Crystal record: TiMn4In (F-43m)

This crystal was built from TiFe4In (F-43m) by replacing Fe by Mn.

Method
The geometry is from r2SCAN (our DFT code, 500 eV cutoff) under symmetry constraints. Values from PBEsol (our DFT code) and the machine-learned potential PET-OMat-S follow a separate relaxation.

Computing times, on virtual CPUs of a shared AMD EPYC server
Method | k-points | One run
r2SCAN (our DFT code) | 10×10×10 | 94 s on 1 CPU
PBEsol (our DFT code) | 10×10×10 | 65 s on 1 CPU
MS-B86bl (VASP) | 10×10×10 | not given
r2SCAN+rVV10 (VASP) | 10×10×10 | not given
HSE06 (VASP) | 8×8×8 | not given
PET-OMat-S | n/a | under 1 s on 1 CPU
PBEsol+DMFT (w2dynamics) | 14×14×14 | not given
One run is the wall time to compute the 6-atom cell from scratch, at fixed geometry with those k-points, plus any analysis of its bands, orbitals and charges, which differs between methods. HSE06 (VASP) takes its exact exchange from every second k-point along each axis. DMFT's k-points and times are for primitive cells, which can have fewer atoms, and one run covers its bands and all the iterations of its loop.

r2SCAN tends to overstate a metal's moments. The formation energy's elemental references include antiferromagnetic fcc Mn. The density of states is a broadened average over interpolated bands, and can be 20% or more from the value at the Fermi level itself. Bulk TiMn4In was computed with parallel spins. At its relaxed geometry under PBEsol, one antiparallel start ends within 15 meV per magnetic atom, so the true order is left open. That test may not hold for r2SCAN, which finds much larger moments.

Structure
The crystal is cubic, F-43m (No. 216), with a = 7.380 Å. Its sites are Ti 4a (0, 0, 0); Mn 16e (0.127, 0.127, 0.627); In 4c (1/4, 1/4, 1/4).

Properties
Property | Method and value
Formation energy (eV/atom) | PBEsol gives −0.091, PET-OMat-S gives −0.092
Spin moment per atom (μB) | PBEsol gives 0.28
Volume per atom (Å³) | PBEsol gives 12.69, PET-OMat-S gives 13.27
Bulk modulus (GPa) | PBEsol gives 205, PET-OMat-S gives 148
Density of states at E_F (states/eV per atom) | PBEsol gives 1.31
Shear modulus (GPa) | PBEsol gives 49, PET-OMat-S gives 60
Debye temperature from elasticity (K) | PBEsol gives 350, PET-OMat-S gives 385
Highest phonon at Γ (cm⁻¹) | PBEsol gives 344, PET-OMat-S gives 313

Local-orbital PBEsol in the program CP2K has no result, as it didn't converge within the allowed steps. Dynamical mean-field theory (PBEsol+DMFT in w2dynamics; U = 6 eV and J = 0.76 eV on Mn d; U = 3.7 eV and J = 0.57 eV on Ti d) describes the paramagnet at 600 K. Such results depend on U and J. The paramagnet is a bad metal, in which d electrons of Mn scatter too strongly to form quasiparticles, so it has no mass enhancement. It has unscreened d moments of up to 3.0 μB.

Stability
At 0 K, PBEsol finds no imaginary vibration at the zone centre.